Relaxed structures: InN

The amount of C in InN was varied, by putting it in place of one N atom in cells of 36, 16 and 8 atoms. In each cell the atoms and the lattice relaxed.

C substituting for N in InN (P63mc), 5.56% C, spin-polarized, relaxed in PBEsol (VASP):
{"group": "R3m", "cell": {"a": 10.619, "c": 17.216}, "sites": [["C", "3a", 0, 0, 0.9854], ["In", "3a", 0, 0, 0.1109], ["In", "3a", 0, 0, 0.446], ["In", "3a", 0, 0, 0.7787], ["In", "9b", 0.1106, 0.5553, 0.2788], ["In", "9b", 0.1108, 0.2215, 0.2787], ["In", "9b", 0.111, 0.2219, 0.9439], ["In", "18c", 0.0002, 0.3345, 0.7781], ["N", "3a", 0, 0, 0.32], ["N", "3a", 0, 0, 0.6523], ["N", "9b", 0.1094, 0.5547, 0.484], ["N", "9b", 0.1107, 0.5554, 0.8204], ["N", "9b", 0.1108, 0.5554, 0.1526], ["N", "18c", 0.0005, 0.3326, 0.3188]]}

C substituting for N in InN (P63mc), 12.5% C, spin-polarized, relaxed in PBEsol (VASP):
16
Lattice="-3.5379 -0.0034 -5.7646 3.5379 -0.0034 -5.7646 -3.5379 -6.1387 -0.0036" pbc="T T T"
In -3.534 -4.096 -8.646
In -1.769 -1.029 -8.616
C -1.769 -5.131 -7.927
N 0.013 -2.052 -7.939
In -1.769 -5.125 -5.76
In -3.552 -2.05 -5.766
In 0.014 -2.05 -5.766
In -5.307 -5.112 -5.75
N -1.769 -1.039 -5.09
N -3.534 -4.085 -5.046
N -0.004 -4.085 -5.046
N 1.769 -1.032 -5.016
In -3.542 -4.092 -2.882
In -1.769 -1.02 -2.912
N -1.769 -5.111 -2.164
N -0.013 -2.049 -2.174

C substituting for N in InN (P63mc), 25% C, spin-polarized, relaxed in PBEsol (VASP):
8
Lattice="3.5299 0 0 -1.765 3.057 0 0 0 11.6881" pbc="T T T"
N 0 2.038 0.678
In 0 2.038 2.847
C 1.765 1.019 3.681
In 1.765 1.019 5.879
N 0 2.038 6.64
In 0 2.038 8.786
N 1.765 1.019 9.503
In 1.765 1.019 11.66

C substituting for N in InN (P63mc), 25% C, spin-polarized, relaxed in LDA (GPAW):
8
Lattice="3.4864 0 0 -1.7432 3.0193 0 0 0 11.5505" pbc="T T T"
N 0 2.013 0.673
In 0 2.013 2.816
C 1.743 1.006 3.635
In 1.743 1.006 5.806
N 0 2.013 6.562
In 0 2.013 8.682
N 1.743 1.006 9.392
In 1.743 1.006 11.524

C substituting for N in InN (P63mc), 25% C, spin-polarized, relaxed in r2SCAN+rVV10 (VASP):
8
Lattice="3.5345 0 0 -1.7673 3.061 0 0 0 11.7111" pbc="T T T"
N 0 2.041 0.674
In 0 2.041 2.842
C 1.767 1.02 3.695
In 1.767 1.02 5.901
N 0 2.041 6.658
In 0 2.041 8.806
N 1.767 1.02 9.521
In 1.767 1.02 11.677
